Relaxed structures: Mg3CdZn2S6

In Mg3CdZn2S6, one S atom in 18 (site 5 of 6) was replaced by O, P or Cl. All runs used one cell of 36 atoms, in which the atoms and the lattice relaxed.

Mg3CdZn2S6 (R3m), relaxed in r2SCAN:
{"group": "R3m", "cell": {"a": 3.961, "c": 58.435}, "sites": [["Cd", "3a", 0, 0, 0.0007], ["Mg", "3a", 0, 0, 0.2202], ["Mg", "3a", 0, 0, 0.4452], ["Mg", "3a", 0, 0, 0.6099], ["S", "3a", 0, 0, 0.1783], ["S", "3a", 0, 0, 0.4031], ["S", "3a", 0, 0, 0.568], ["S", "3a", 0, 0, 0.6845], ["S", "3a", 0, 0, 0.7926], ["S", "3a", 0, 0, 0.9574], ["Zn", "3a", 0, 0, 0.7243], ["Zn", "3a", 0, 0, 0.8326]]}

O substituting for S (site 5 of 6) in Mg3CdZn2S6 (R3m), 1 in 18, relaxed in r2SCAN:
36
Lattice="-5.8991 3.4059 0 5.8991 3.4058 0 -1.9663 -1.1352 -19.2463" pbc="T T T"
Cd -3.73 2.388 -19.059
Cd -0.203 2.388 -19.06
Cd -1.966 5.442 -19.06
S 0 0 -18.276
S 1.966 3.405 -18.276
O -1.967 3.406 -18.188
Zn -1.967 3.406 -16.21
Zn 0 0 -15.965
Zn 1.967 3.405 -15.965
S -1.967 1.174 -15.324
S -3.9 4.522 -15.324
S -0.034 4.522 -15.326
Mg -1.966 1.152 -12.866
Mg -3.918 4.533 -12.866
Mg -0.014 4.533 -12.87
S -5.899 3.405 -12.039
S -1.965 3.407 -12.002
S 1.966 3.407 -12.039
Zn -5.899 3.404 -9.7
Zn -1.964 3.407 -9.674
Zn 1.965 3.407 -9.7
S -3.932 2.271 -8.957
S 0.004 2.264 -8.957
S 3.929 2.278 -8.957
Mg 0.002 2.249 -6.503
Mg -3.917 2.279 -6.503
Mg 3.915 2.283 -6.503
S -0.002 4.54 -5.711
S -1.967 1.137 -5.614
S -3.932 4.54 -5.614
Mg 0 4.541 -3.284
Mg -1.966 1.136 -3.148
Mg 1.967 1.135 -3.148
S -5.899 3.362 -2.354
S -1.928 3.428 -2.353
S 1.928 3.428 -2.354

O substituting for S (site 5 of 6) in Mg3CdZn2S6 (R3m), 1 in 18, relaxed in PBEsol (doubtful: it relaxed to a cell whose proportions differ from the given one's by over 8%):
36
Lattice="-5.8699 3.389 0 5.8698 3.3889 0 -1.9567 -1.1297 -19.1823" pbc="T T T"
Cd -3.72 2.371 -18.991
Cd -0.195 2.371 -18.992
Cd -1.957 5.423 -18.992
S -0.001 0 -18.214
S 1.956 3.388 -18.214
O -1.957 3.389 -18.133
Zn -1.957 3.389 -16.159
Zn -0.001 0 -15.914
Zn 1.957 3.388 -15.914
S -1.957 1.169 -15.287
S -3.88 4.499 -15.287
S -0.034 4.499 -15.29
Mg -1.956 1.147 -12.833
Mg -3.898 4.511 -12.833
Mg -0.014 4.511 -12.837
S -5.869 3.388 -11.994
S -1.954 3.39 -11.955
S 1.956 3.39 -11.994
Zn -5.869 3.387 -9.67
Zn 1.955 3.391 -9.67
Zn -1.954 3.391 -9.642
S -3.912 2.26 -8.94
S 0.005 2.252 -8.94
S 3.909 2.267 -8.94
Mg 0.001 2.234 -6.489
Mg -3.895 2.27 -6.489
Mg 3.892 2.273 -6.489
S -0.002 4.517 -5.695
S -1.957 1.131 -5.584
S -3.912 4.517 -5.584
Mg 0 4.518 -3.273
Mg -1.957 1.13 -3.123
Mg 1.957 1.129 -3.123
S -5.87 3.341 -2.323
S -1.915 3.413 -2.322
S 1.915 3.413 -2.323

P substituting for S (site 5 of 6) in Mg3CdZn2S6 (R3m), 1 in 18, spin-polarized, relaxed in r2SCAN:
36
Lattice="-5.9258 3.4212 -0.0001 5.9258 3.4213 0.0001 -1.9756 -1.1406 -19.5937" pbc="T T T"
Cd -3.909 2.305 -19.586
Cd -0.042 2.305 -19.585
Cd -1.976 5.654 -19.585
S 0 0 -18.556
S 1.975 3.421 -18.556
P -1.976 3.421 -18.49
Zn -0.001 0 -16.198
Zn -1.976 3.421 -16.187
Zn 1.975 3.421 -16.198
S -1.976 1.121 -15.462
S 1.958 1.15 -15.462
S 0.016 4.571 -15.462
Mg -1.975 1.134 -13.006
Mg 1.97 1.143 -13.006
Mg 0.005 4.565 -13.005
S 0 0 -12.169
S -1.975 3.421 -12.183
S 1.976 3.421 -12.169
Zn 0 0 -9.837
Zn -1.976 3.421 -9.847
Zn 1.975 3.421 -9.837
S -3.95 2.281 -9.112
S -0.002 2.282 -9.112
S -1.975 5.7 -9.112
Mg -3.953 2.279 -6.659
Mg -0.001 2.285 -6.659
Mg -1.972 5.699 -6.659
S -1.976 1.14 -5.816
S 1.974 1.141 -5.816
S 0 4.562 -5.798
Mg -1.975 1.14 -3.368
Mg 1.976 1.141 -3.368
Mg 0 4.562 -3.343
S 0 0.012 -2.526
S -1.985 3.416 -2.527
S 1.985 3.416 -2.526

P substituting for S (site 5 of 6) in Mg3CdZn2S6 (R3m), 1 in 18, spin-polarized, relaxed in PBEsol (doubtful: it relaxed to a cell whose proportions differ from the given one's by over 8%):
36
Lattice="-5.8963 3.4041 -0.0002 5.8964 3.4043 0.0003 -1.9662 -1.1352 -19.5096" pbc="T T T"
Cd -3.889 2.294 -19.49
Cd -0.043 2.294 -19.489
Cd -1.966 5.624 -19.489
S -0.001 -0.001 -18.481
S 1.965 3.404 -18.481
P -1.966 3.404 -18.41
Zn -0.001 -0.001 -16.14
Zn -1.966 3.404 -16.119
Zn 1.964 3.404 -16.139
S -1.966 1.115 -15.416
S 1.948 1.144 -15.415
S 0.016 4.548 -15.415
Mg -1.965 1.128 -12.962
Mg 1.96 1.138 -12.962
Mg 0.006 4.542 -12.961
S 0 0 -12.114
S -1.966 3.404 -12.129
S 1.966 3.404 -12.113
Zn 0 0 -9.796
Zn -1.966 3.404 -9.807
Zn 1.966 3.404 -9.795
S -3.93 2.27 -9.086
S -0.002 2.271 -9.086
S -1.965 5.671 -9.086
Mg -3.935 2.267 -6.636
Mg -0.002 2.274 -6.636
Mg -1.962 5.67 -6.636
S -1.966 1.133 -5.784
S 1.964 1.135 -5.784
S 0 4.539 -5.762
Mg -1.965 1.135 -3.341
Mg 1.966 1.135 -3.341
Mg 0.001 4.539 -3.311
S 0 0.013 -2.488
S -1.976 3.398 -2.488
S 1.977 3.398 -2.488

Cl substituting for S (site 5 of 6) in Mg3CdZn2S6 (R3m), 1 in 18, relaxed in r2SCAN:
36
Lattice="-5.946 3.4329 0.0001 5.946 3.4329 -0.0002 -1.9817 -1.1441 -19.7166" pbc="T T T"
S 0 0 -18.609
S 1.982 3.433 -18.609
Cl -1.982 3.433 -18.508
Zn 0 0 -16.26
Zn 1.982 3.433 -16.261
Zn -1.982 3.433 -16.014
S -1.982 1.133 -15.528
S 1.973 1.15 -15.528
S 0.01 4.583 -15.528
Mg -1.981 1.135 -13.052
Mg 1.974 1.149 -13.052
Mg 0.009 4.582 -13.051
S -1.982 3.433 -12.26
S 0.001 0 -12.24
S 1.983 3.433 -12.24
Zn 0 0 -9.891
Zn -1.982 3.433 -9.903
Zn 1.982 3.433 -9.891
S -3.962 2.289 -9.19
S -0.001 2.29 -9.19
S -1.981 5.72 -9.19
Mg -3.965 2.288 -6.737
Mg -0.001 2.29 -6.737
Mg -1.981 5.72 -6.737
S -1.982 1.144 -5.892
S 1.981 1.144 -5.892
S 0 4.577 -5.884
Mg -1.982 1.144 -3.444
Mg 1.982 1.144 -3.444
Mg 0 4.577 -3.434
S -5.946 3.431 -2.59
S -1.981 3.434 -2.59
S 1.98 3.434 -2.59
Cd 0 0.114 -0.052
Cd -2.08 3.376 -0.053
Cd 2.08 3.376 -0.053

Cl substituting for S (site 5 of 6) in Mg3CdZn2S6 (R3m), 1 in 18, relaxed in PBEsol (doubtful: it relaxed to a cell whose proportions differ from the given one's by over 8%):
36
Lattice="-5.9239 3.4201 0.0003 5.9239 3.4201 -0.0005 -1.9735 -1.1394 -19.6004" pbc="T T T"
S 0.001 0.001 -18.503
S 1.976 3.421 -18.503
Cl -1.974 3.42 -18.44
Zn 0.001 0 -16.165
Zn 1.975 3.42 -16.165
Zn -1.974 3.42 -15.942
S -1.974 1.13 -15.463
S 1.966 1.145 -15.463
S 0.009 4.566 -15.463
Mg -1.973 1.133 -12.987
Mg 1.969 1.145 -12.988
Mg 0.008 4.565 -12.987
S 0.001 0.001 -12.169
S -1.973 3.421 -12.187
S 1.976 3.421 -12.17
Zn 0.001 0.001 -9.834
Zn -1.974 3.421 -9.845
Zn 1.976 3.421 -9.834
S -0.001 2.282 -9.15
S -1.973 5.699 -9.15
S -3.947 2.281 -9.15
Mg -3.949 2.28 -6.7
Mg -0.001 2.282 -6.7
Mg -1.974 5.699 -6.7
S -1.975 1.14 -5.845
S 1.974 1.14 -5.845
S 0.001 4.561 -5.839
Mg -1.974 1.14 -3.403
Mg 1.975 1.14 -3.404
Mg 0 4.56 -3.397
S -5.924 3.417 -2.539
S -1.971 3.422 -2.539
S 1.972 3.422 -2.539
Cd 0 0.125 -0.037
Cd -2.083 3.357 -0.037
Cd 2.083 3.357 -0.037
